Computed properties of LaBiSc2O6 (P-3m1)

LaBiSc2O6 was built from LaYAl2O6 (P-3m1; itself made from YAlO3 by substitution) by replacing Y by Bi, then replacing Al by Sc.

Structure relaxed by PBE in the program VASP. Also run on that structure: the hybrid PBEsol0 (our DFT code). Relaxed separately: the machine-learned potential SevenNet-0.

Computing times, on virtual CPUs of a shared Intel Xeon (Granite Rapids) server
Method | k-points | One run
PBE (VASP) | 9×9×2 | not given
r2SCAN (our DFT code) | 9×9×2 | 23 s on 1 CPU
PBEsol0 (our DFT code) | 5×5×1 | 79 s on 1 CPU
SevenNet-0 | n/a | under 1 s on 1 CPU
One run is the wall time to compute the 10-atom cell from scratch, at fixed geometry with those k-points, plus any analysis of its bands, orbitals and charges, which differs between methods.

A machine-learned potential finds that this structure, once disturbed, distorts and gains at least 5 meV per atom. The PBEsol0 k-mesh misses a band edge, which was reached by a step of 0.25 eV along the PBE bands. Spin-orbit coupling is left out of the properties listed below, though the crystal holds Bi.

Property | Method and value
Band gap (eV) | PBE gives 1.52, PBEsol0 gives 3.09
Formation energy (eV/atom) | PBE gives −2.885, SevenNet-0 gives −2.933
Volume per atom (Å³) | PBE gives 15.14, SevenNet-0 gives 15.14
Bulk modulus (GPa) | SevenNet-0 gives 143
Harmonic-mean electron mass (m_e) | PBE gives 0.534

In PBE the gap is indirect; the valence edge is mainly O p; the conduction edge is mainly Bi p.

At 0 K, PBE in our DFT code finds no imaginary vibration at the zone centre, though SevenNet-0 finds it unstable, with imaginary vibration in a supercell of 40 atoms (down to 111i cm⁻¹).

data_LaBiSc2O6
_symmetry_space_group_name_H-M 'P-3m1'
_symmetry_Int_Tables_number 164
_cell_length_a 3.712
_cell_length_b 3.712
_cell_length_c 12.693
_cell_angle_alpha 90
_cell_angle_beta 90
_cell_angle_gamma 120
loop_
_atom_site_label
_atom_site_fract_x
_atom_site_fract_y
_atom_site_fract_z
O1 0.3333 0.6667 0.0885
O2 0.3333 0.6667 0.4138
O3 0 0 0.2544
Sc1 0.3333 0.6667 0.2526
Bi1 0 0 0
La1 0 0 0.5